Computed properties of RhNi2Ag (P3m1)

RhNi2Ag was derived from RhCo2Ag (P3m1; itself made from Co by substitution) by replacing Co by Ni.

GPAW relaxed the cell in PBEsol, with GPAW's PBE PAW data sets, plane waves to 650 eV, Gaussian smearing of 0.1 eV. A copy was also relaxed with the machine-learned potential PET-OMat-S and PW91 (VASP).

Computing times, on virtual CPUs of a shared server
Method | k-points | One run
PBEsol (GPAW) | 17×17×5 | 1.7 min on 8 CPUs
PW91 (VASP) | 17×17×5 | not given
PET-OMat-S | n/a | under 1 s on 1 CPU
One run is the wall time to compute the 4-atom cell from scratch, at fixed geometry with those k-points, plus any analysis of its bands, orbitals and charges, which differs between methods.

The density of states is a broadened average over interpolated bands, and can be 20% or more from the value at the Fermi level itself. The Fermi velocity is from interpolated bands, which at times puts it 10 to 20% too low. The spins were started parallel, and another order may lie lower.

The crystal is trigonal (P3m1). Its primitive cell in POSCAR format:
RhNi2Ag
1.0
2.6513 0 0
-1.3257 2.2961 0
0 0 8.5453
Ni Rh Ag
2 1 1
Direct
0.3333 0.6667 0.6458
0.6667 0.3333 0.866
0.3333 0.6667 0.1025
0.6667 0.3333 0.3858

Property | Method and value
Formation energy (eV/atom) | PBEsol gives 0.207, PET-OMat-S gives 0.197, PW91 gives 0.192
Spin moment per atom (μB) | PBEsol gives 0.47, PW91 gives 0.47
Volume per atom (Å³) | PBEsol gives 13.01, PET-OMat-S gives 13.50, PW91 gives 13.63
Bulk modulus (GPa) | PET-OMat-S gives 164
Density of states at E_F (states/eV per atom) | PBEsol gives 1.51, PW91 gives 1.58
Mean Fermi velocity (10⁵ m/s) | PBEsol gives 2.1, PW91 gives 2.0

It has no band gap in PBEsol, and the states at the Fermi level are mainly Ni d and Rh d.

At 0 K, PET-OMat-S finds no imaginary vibration in a supercell of 64 atoms. In PBEsol it is unstable against its elements.